Computed properties of Pb2SbNbO6 (Pmm2)

Pb2SbNbO6 was modelled from Pb2BiVO6 (Pmm2; itself made from PbTiO3 by substitution) by replacing Bi by Sb, then replacing V by Nb.

PBEsol: plane-wave DFT (VASP), gave the structure
HSE06: hybrid DFT (VASP), at the PBEsol geometry
MACE-MPA-0: machine-learned potential, relaxed for itself
LAK: meta-GGA DFT (VASP), at the PBEsol geometry

Computing times, on virtual CPUs of a shared server
Method | k-points | One run
PBEsol (VASP) | 8×4×7 | 4.2 min on 2 CPUs
LAK (VASP) | 8×4×7 | 5.2 min on 4 CPUs
HSE06 (VASP) | 4×2×4 | 7.1 min on 8 CPUs
MACE-MPA-0 | n/a | under 1 s on 1 CPU
One run is the wall time to compute the 10-atom cell from scratch, at fixed geometry with those k-points, plus any analysis of its bands, orbitals and charges, which differs between methods.

A machine-learned potential finds that this structure, once disturbed, distorts and gains at least 81 meV per atom. Spin-orbit coupling is left out of the properties listed below, though the crystal holds Pb.

Orthorhombic, Pmm2 (No. 25), with a = 3.929 Å, b = 7.966 Å, c = 5.105 Å
O 2h (1/2, 0.231, 0.536), 1a (0, 0, 0.505), 1c (1/2, 0, 0.060), 1b (0, 1/2, 0.550), 1d (1/2, 1/2, 0.968)
Nb 1c (1/2, 0, 0.411)
Pb 2g (0, 0.270, 0.838)
Sb 1d (1/2, 1/2, 0.377)

Nb has 5 O at 1.79 to 2.02 Å; Sb has 5 O at 2.09 to 2.29 Å; Pb has 8 O at 2.35 to 3.13 Å.

At 0 K, MACE-MPA-0 finds it unstable, with imaginary vibration at the zone centre (down to 124i cm⁻¹).

Property | Method and value
Band gap (eV) | PBEsol gives 0.60, HSE06 gives 1.29, LAK gives 0.87
Formation energy (eV/atom) | PBEsol gives −1.701
Volume per atom (Å³) | PBEsol gives 15.98, MACE-MPA-0 gives 16.71
Harmonic-mean electron mass (m_e) | PBEsol gives 0.495

In PBEsol the gap is indirect; the valence edge is mainly O p and Sb s.